Relaxed structures: Zn2Sn2PSb3

In Zn2Sn2PSb3, one Zn atom in 8 was replaced by Cu, Ga or In. All runs used one cell of 32 atoms, in which the atoms and the lattice relaxed.

Cu substituting for Zn in Zn2Sn2PSb3 (C2), 1 in 8, relaxed in r2SCAN:
32
Lattice="-2.6912 6.1141 5.4649 -2.7034 -6.1366 5.4843 13.7082 0.0135 0.0304" pbc="T T T"
Zn 11.705 0.018 0.922
Sn 7.459 -0.237 2.122
P 5.49 -1.767 2.756
P -1.327 1.233 2.793
Sn 10.399 -3.276 3.423
Sn 3.506 -0.26 3.398
Sn 10.421 2.802 3.377
Sb 8.167 -4.736 4.313
Sb 1.227 -1.628 4.337
Sb 8.176 1.389 4.301
Sb 1.313 4.438 4.273
Zn 6.164 -3.067 4.617
Cu -0.707 0.016 4.578
Zn 6.171 3.058 4.61
Sb 4.145 -4.578 5.491
Sb -2.61 -1.481 5.464
Sb 4.159 1.541 5.486
Sb -2.691 4.588 5.463
Zn 2.127 -3.064 6.359
Zn 9.04 -0.016 6.37
Zn 2.131 3.033 6.362
Sb 0.142 1.326 6.604
Sb 0.132 -4.747 6.703
Sb 7.023 -1.68 6.691
Sb 7.015 4.449 6.689
Sn -2.122 -3.324 7.582
Sn 4.783 -0.251 7.596
Sn -2.062 2.816 7.588
P 2.809 -1.775 8.23
P -4.037 1.292 8.208
Sn 0.833 -0.244 8.835
Zn -3.382 -0.017 10.077

Cu substituting for Zn in Zn2Sn2PSb3 (C2), 1 in 8, relaxed in PBEsol:
32
Lattice="-2.6674 6.0788 5.4315 -2.6806 -6.1028 5.452 13.6218 0.0147 0.046" pbc="T T T"
Zn 11.635 0.023 0.937
Sn 7.422 -0.235 2.115
P 5.458 -1.761 2.747
P -1.314 1.217 2.779
Sn 10.333 -3.257 3.421
Sn 3.477 -0.263 3.388
Sn 10.355 2.786 3.37
Sb 8.11 -4.716 4.314
Sb 1.205 -1.624 4.336
Sb 8.12 1.375 4.304
Sb 1.298 4.406 4.268
Cu -0.699 0.021 4.548
Zn 6.127 -3.047 4.589
Zn 6.134 3.042 4.583
Sb -2.579 -1.458 5.43
Sb -2.666 4.574 5.429
Sb 4.125 -4.539 5.467
Sb 4.136 1.546 5.459
Zn 2.122 -3.047 6.336
Zn 2.125 3.018 6.341
Zn 8.996 -0.014 6.354
Sb 6.999 -1.676 6.644
Sb 0.159 1.312 6.551
Sb 6.993 4.417 6.644
Sb 0.148 -4.728 6.653
Sn -2.098 -3.306 7.535
Sn -2.031 2.801 7.544
Sn 4.767 -0.25 7.555
P 2.8 -1.771 8.188
P -4 1.279 8.157
Sn 0.83 -0.243 8.79
Zn -3.352 -0.015 10.008

Ga substituting for Zn in Zn2Sn2PSb3 (C2), 1 in 8, relaxed in r2SCAN:
32
Lattice="-2.7367 6.1771 5.521 -2.7436 -6.2031 5.5466 13.7481 0.0077 -0.0563" pbc="T T T"
Zn 11.719 -0.022 0.844
Sn 7.457 -0.244 2.088
P 5.491 -1.796 2.743
P -1.368 1.285 2.786
Sn 10.393 -3.343 3.33
Sn 3.545 -0.221 3.375
Sn 10.382 2.835 3.362
Sb 8.171 -4.77 4.32
Sb 1.327 -1.726 4.293
Sb 8.138 1.404 4.276
Sb 1.295 4.501 4.296
Zn 6.151 -3.098 4.616
Zn 6.144 3.093 4.601
Ga -0.716 -0.05 4.676
Sb 11.006 4.663 5.449
Sb 4.139 -4.629 5.502
Sb 10.975 -1.546 5.476
Sb 4.156 1.545 5.521
Zn 2.123 -3.12 6.426
Zn 8.963 0.011 6.364
Zn 2.149 3.09 6.359
Sb 0.11 -4.791 6.731
Sb 6.995 -1.714 6.711
Sb 6.963 4.498 6.685
Sb 0.117 1.42 6.752
Sn -2.181 2.836 7.614
Sn -2.127 -3.362 7.669
Sn 4.765 -0.256 7.652
P 9.63 1.293 8.245
P 2.777 -1.789 8.275
Sn 0.795 -0.277 8.92
Zn -3.456 -0.026 10.173

Ga substituting for Zn in Zn2Sn2PSb3 (C2), 1 in 8, relaxed in PBEsol:
32
Lattice="-2.7086 6.1565 5.5079 -2.7065 -6.1581 5.5107 13.6349 -0.0023 -0.0311" pbc="T T T"
Zn 11.627 -0.021 0.873
Sn 7.404 -0.241 2.093
P 5.449 -1.791 2.737
P -1.349 1.283 2.766
Sn 10.309 -3.328 3.333
Sn 3.52 -0.21 3.374
Sn 10.298 2.821 3.375
Sb 8.097 -4.753 4.328
Sb 1.322 -1.73 4.287
Sb 8.067 1.387 4.292
Sb 1.276 4.476 4.308
Zn 6.107 -3.072 4.595
Zn 6.104 3.087 4.594
Ga -0.695 -0.04 4.658
Sb 4.112 -4.585 5.483
Sb 10.875 -1.534 5.478
Sb 4.134 1.557 5.513
Sb 10.916 4.656 5.454
Zn 2.122 -3.084 6.414
Zn 8.898 0.023 6.37
Zn 2.149 3.09 6.356
Sb 0.137 -4.764 6.677
Sb 6.957 -1.708 6.677
Sb 0.139 1.423 6.723
Sb 6.921 4.476 6.667
Sn -2.074 -3.327 7.635
Sn 4.75 -0.242 7.633
Sn -2.148 2.84 7.581
P 2.772 -1.774 8.247
P 9.563 1.285 8.234
Sn 0.804 -0.258 8.895
Zn -3.412 -0.001 10.121

In substituting for Zn in Zn2Sn2PSb3 (C2), 1 in 8, relaxed in r2SCAN:
32
Lattice="-2.733 6.2138 5.5619 -2.7305 -6.2164 5.566 13.7807 -0.0028 -0.0194" pbc="T T T"
Zn 11.743 -0.014 0.819
Sn 7.53 -0.244 2.15
P 12.382 1.372 2.662
P 5.55 -1.783 2.767
Sn 10.412 -3.395 3.364
Sn 3.595 -0.213 3.395
Sn 10.403 2.899 3.387
Sb 8.166 -4.809 4.318
Sb 1.453 -1.823 4.31
Sb 8.193 1.422 4.333
Sb 1.294 4.526 4.345
Zn 6.176 -3.101 4.652
In -0.696 -0.054 4.719
Zn 6.183 3.112 4.668
Sb 11.045 4.686 5.519
Sb 4.191 -4.664 5.585
Sb 10.887 -1.632 5.573
Sb 4.17 1.566 5.556
Zn 2.2 3.153 6.42
Zn 2.171 -3.16 6.507
Zn 8.952 0.036 6.453
Sb 0.129 -4.813 6.759
Sb 6.976 -1.688 6.753
Sb 7.017 4.515 6.762
Sb 0.18 1.496 6.904
Sn -2.086 -3.349 7.715
Sn 4.744 -0.244 7.692
Sn -2.174 2.861 7.663
P 9.672 1.287 8.334
P 2.791 -1.803 8.351
Sn 0.831 -0.263 9.031
Zn -3.443 -0.005 10.233

In substituting for Zn in Zn2Sn2PSb3 (C2), 1 in 8, relaxed in PBEsol:
32
Lattice="-2.7113 6.1817 5.5345 -2.7096 -6.183 5.5369 13.6808 -0.0019 -0.0157" pbc="T T T"
Zn 11.659 -0.009 0.831
Sn 7.482 -0.242 2.139
P 12.293 1.359 2.652
P 5.51 -1.775 2.754
Sn 10.33 -3.376 3.351
Sn 3.563 -0.208 3.382
Sn 10.325 2.882 3.377
Sb 8.096 -4.789 4.314
Sb 1.445 -1.832 4.3
Sb 8.123 1.412 4.328
Sb 1.274 4.495 4.337
Zn 6.13 -3.078 4.619
Zn 6.137 3.101 4.637
In -0.689 -0.061 4.691
Sb 4.145 1.571 5.531
Sb 10.964 4.678 5.493
Sb 4.165 -4.623 5.558
Sb 10.793 -1.612 5.55
Zn 8.885 0.045 6.435
Zn 2.193 3.145 6.395
Zn 2.16 -3.142 6.488
Sb 0.139 -4.794 6.707
Sb 6.937 -1.686 6.707
Sb 6.977 4.486 6.716
Sb 0.198 1.488 6.856
Sn -2.149 2.847 7.615
Sn -2.064 -3.332 7.671
Sn 4.718 -0.243 7.654
P 2.77 -1.794 8.311
P 9.607 1.281 8.297
Sn 0.82 -0.257 8.991
Zn -3.418 -0.002 10.172
